Tetragonal ScZn2Al from first principles

This crystal was built from ScZn2Ga (P4/mmm) by replacing Ga by Al.

Method
We optimised the atoms and lattice with plane-wave r2SCAN in our DFT code, keeping the symmetry. For comparison we relaxed it with PBEsol (our DFT code).

Computing times, on virtual CPUs of a shared Intel Xeon server
Method | k-points | One run
r2SCAN (our DFT code) | 10×10×10 | 70 s on 1 CPU
PBEsol (our DFT code) | 10×10×10 | 44 s on 1 CPU
OFR2 (VASP) | 10×10×10 | not given
HSE06 (our DFT code) | 8×8×8 | 76 s on 2 CPUs
One run is the wall time to compute the 4-atom cell from scratch, at fixed geometry with those k-points, plus any analysis of its bands, orbitals and charges, which differs between methods.

The plasma energy is the unscreened one, from the bands' slopes on the Fermi surface, which was sampled on a fine grid of its own, and not on the k-mesh. It is not the plasmon's energy, which is shifted by transitions between bands. Among metals that have been measured, Drude fits to optical data mostly come within 10% of such values for simple and noble metals. They are up to about 40% lower for transition metals and their compounds, and lower still for strongly correlated ones. The mean over directions is a root mean square. The resistivity is only the part that phonons cause in a perfect, ordered crystal, by the Boltzmann equation with harmonic phonons and no thermal expansion. In tests, half of 74 compounds measured 1.1 to 2 times r2SCAN's value, or 1.2 to 2.1 times PBEsol's, in part from their defects. A quarter measured more, carbides often several times as much, and a few about a third less than was computed. The mean over directions is the inverse of the mean conductivity, and is near a polycrystal's value.

Structure
The crystal is tetragonal (P4/mmm). Its primitive cell in POSCAR format:
ScZn2Al
1.0
4.0607 0 0
0 4.0607 0
0 0 4.0156
Sc Zn Al
1 2 1
Direct
0 0 0
0 0.5 0.5
0.5 0 0.5
0.5 0.5 0

Properties
Method | Formation energy (eV/atom) | Volume per atom (Å³) | Resistivity from phonons at 300 K (mean over directions), in μΩ cm | Drude plasma energy (mean over directions), in eV
r2SCAN | −0.358 | 16.55 | 14.3 | 6.31
PBEsol | −0.349 | 16.23 | 14.6 | 6.11

It has no band gap in r2SCAN. It has none in HSE06 either. mBEEF in the program VASP has no result, as its relaxation didn't settle in 14 steps.

Stability
At 0 K, r2SCAN finds no imaginary vibration in a supercell of 108 atoms, though the machine-learned potential PET-OMat-S finds it unstable, with imaginary vibration in a supercell of 32 atoms (down to 52i cm⁻¹).